Computed properties of Ir4Sb3AsS4 (R3)

Ir4Sb3AsS4 was built from IrSbS (P213) by replacing 25% of the Sb by As in an ordered pattern.

We optimised the atoms and lattice with plane-wave HSE06 in VASP, keeping the symmetry. For comparison we relaxed it with r2SCAN (VASP) and the machine-learned potential PET-OMat-S.

Computing times, on virtual CPUs of a shared Intel Xeon server
Method | k-points | One run
HSE06 (VASP) | 3×3×3 | not given
r2SCAN (VASP) | 5×5×5 | not given
rSCAN (VASP) | 5×5×5 | not given
TASK (GPAW) | 5×5×5 | 5.7 min on 2 CPUs
PBE0 (VASP) | 3×3×3 | not given
PET-OMat-S | n/a | under 1 s on 1 CPU
One run is the wall time to compute the 12-atom cell from scratch, at fixed geometry with those k-points, plus any analysis of its bands, orbitals and charges, which differs between methods. Semilocal runs correct the energies, forces and stresses of HSE06 (VASP) for a coarse k-mesh, and a single run's time leaves them out.

Spin-orbit coupling is left out of the properties listed below, though the crystal holds Ir and Sb. The formation energy's elemental references include the S8 molecule. The HSE06 k-mesh is coarse, which can put its gap about 0.05 eV off.

{"space_group": "R3 (No. 146, hexagonal axes)", "abc_angstrom": [8.412, 8.412, 10.452], "angles": [90, 90, 120], "sites": [["S", "3a", 0, 0, 0.6092], ["S", "9b", 0.2527, 0.2428, 0.1286], ["As", "3a", 0, 0, 0.3813], ["Sb", "9b", 0.4139, 0.0846, 0.2067], ["Ir", "3a", 0, 0, 0.0127], ["Ir", "9b", 0.18, 0.3327, 0.3304]]}

At 0 K, PET-OMat-S finds no imaginary vibration at the zone centre. Its HSE06 energy of mixing from IrSbS and IrAsS in the P213 structure is +25 meV/atom.

Property | HSE06 | r2SCAN | PET-OMat-S
Band gap (eV) | 2.01 | 1.40 | n/a
Formation energy (eV/atom) | −0.688 | −0.607 | −0.482
Volume per atom (Å³) | 17.79 | 18.14 | 18.41
Bulk modulus (GPa) | n/a | n/a | 139
Harmonic-mean electron mass (m_e) | n/a | 0.445 | n/a

In HSE06 the gap is indirect. PBE0 typically makes a semiconductor's gap 0.5 eV too wide. The hybrid PBE0 in the program VASP disagrees on the band gap, giving 2.69 eV.